Magnetic moments of Nd2Ni3Si2 (P21/c)

The starting structure is that of La2Ni3Si2 (P21/c), with La replaced by Nd.

Method
VASP relaxed the atoms and the lattice in PBE, with PBE PAW potentials (Si, Ni_pv, Nd_3), a 520 eV cutoff, Gaussian smearing of 0.1 eV and 4×4×2 k-points along the computed cell's own vectors. The spins are collinear and spin–orbit coupling is left out, so no moment has an orbital part. An atom's moment is the part within a sphere round it, so the atoms' moments needn't add up to the cell's.

Computing times, on virtual CPUs of a shared Intel Xeon server
Method | k-points | Work | Runs | Total CPU time
PBE (VASP) | 4×4×2 | 1 cell of 28 atoms, relaxed | 6 | 9.1 h
A total includes any relaxation, mostly from another method's geometry, and further runs for band edges, spin states, other properties or references, whose cells and meshes can differ.

The 4f electrons of Nd are frozen in the core, as in Nd³⁺, so no computed moment includes theirs. By Hund's rules the free ion has 3.27 μB, from spin and orbit together, and a crystal's field can lower that. The PBE formation energy is against the pure elements, each relaxed by the same method, and has no fitted corrections. In a test on known compounds, such values lay typically 0.05 eV per atom from measured enthalpies, and over 0.18 in one case of ten. It doesn't show whether the crystal is stable against other compounds.

Structure
The crystal is monoclinic, P21/c (No. 14), with a = 6.789 Å, b = 6.167 Å, c = 12.019 Å, β = 90.7°. These and the sites are of the conventional cell, and the computed one has 28 atoms.

Element | Site | Position | Spin moment in PBE, without the 4f electrons of Nd (μB)
Si | 4e | 0.0024, 0.3651, 0.3513 | 0.00
Si | 4e | 0.3796, 0.3348, 0.1030 | 0.00
Ni | 4e | 0.1597, 0.0991, 0.0185 | 0.00
Ni | 4e | 0.1631, 0.1559, 0.2222 | 0.00
Ni | 4e | 0.1642, 0.5541, 0.1986 | 0.00
Nd | 4e | 0.5013, 0.3478, 0.3564 | 0.00
Nd | 4e | 0.8267, 0.3634, 0.0851 | 0.00

Results
Property | Method and value
Net spin moment of the 28-atom cell, without the 4f electrons of Nd | PBE gives 0.00 μB
Formation energy | PBE gives −0.674 eV/atom
Volume | PBE gives 17.97 Å³ per atom

In PBE the state given has no atom with a moment of 0.1 μB or more, and no gap or one of under 0.1 eV. Its spins started with sizes of 1.5 μB on Ni. The crystal was first relaxed from a start with parallel spins, and two other patterns of signs were then tried at that geometry. Both ended with much the same moments as the first. An order that wasn't tried may lie lower. The relaxation kept the symmetry of the atoms and their starting spins. Any distortions of under 0.02 Å were then averaged out.